Ba2Pt (R-3m)

The starting structure is a calculated one from the Materials Cloud three-dimensional crystals database, as copied in the data set Massive Atomic Diversity.

r2SCAN: meta-GGA DFT (our DFT code), gave the structure
HSE06: hybrid DFT (our DFT code), at the r2SCAN geometry
PBEsol: plane-wave DFT (our DFT code), relaxed for itself
SevenNet-l3i5: machine-learned potential, relaxed for itself

Computing times, on virtual CPUs of a shared AMD EPYC server
Method | k-points | One run
r2SCAN (our DFT code) | 11×11×11 | 92 s on 1 CPU
r2SCAN (VASP) | 11×11×11 | not given
PBEsol (our DFT code) | 11×11×11 | 44 s on 1 CPU
TM (VASP) | 11×11×11 | not given
r2SCAN+SOC (our DFT code) | 11×11×11 | 1.7 min on 2 CPUs
HSE06 (our DFT code) | 10×10×10 | 86 s on 12 CPUs
SevenNet-l3i5 | n/a | under 1 s on 1 CPU
One run is the wall time to compute the 3-atom cell from scratch, at fixed geometry with those k-points, plus any analysis of its bands, orbitals and charges, which differs between methods.

The Fermi velocity is from interpolated bands, which at times puts it 10 to 20% too low. HSE06 tends to make a metal's bands too wide and its moments too large, so a GGA is often nearer to measurement. The density of states is a broadened average over interpolated bands, and can be 20% or more from the value at the Fermi level itself.

Formation energy (eV/atom): r2SCAN gives −0.724, PBEsol gives −0.604, SevenNet-l3i5 gives −0.727
Volume per atom (Å³): r2SCAN gives 45.97, PBEsol gives 42.51, SevenNet-l3i5 gives 49.94
Bulk modulus (GPa): PBEsol gives 15
Density of states at E_F (states/eV per atom): r2SCAN gives 0.51, HSE06 gives 0.45, PBEsol gives 0.50
Shear modulus (GPa): PBEsol gives 7
Debye temperature from elasticity (K): PBEsol gives 102
Highest phonon at Γ (cm⁻¹): PBEsol gives 106, SevenNet-l3i5 gives 93
Mean Fermi velocity (10⁵ m/s): r2SCAN gives 4.5, HSE06 gives 5.0, PBEsol gives 4.3

It has no band gap in r2SCAN. It has none in HSE06 either. Local-orbital vdW-DF-C09 in the program SIESTA has no result, as it relaxes the parent to another structure.

At 0 K, PBEsol finds no imaginary vibration at the zone centre, though SevenNet-l3i5 finds almost no stiffness against one strain.

data_Ba2Pt
_symmetry_space_group_name_H-M 'R-3m'
_symmetry_Int_Tables_number 166
_cell_length_a 4.591
_cell_length_b 4.591
_cell_length_c 22.668
_cell_angle_alpha 90
_cell_angle_beta 90
_cell_angle_gamma 120
loop_
_atom_site_label
_atom_site_fract_x
_atom_site_fract_y
_atom_site_fract_z
Ba1 0 0 0.2595
Pt1 0 0 0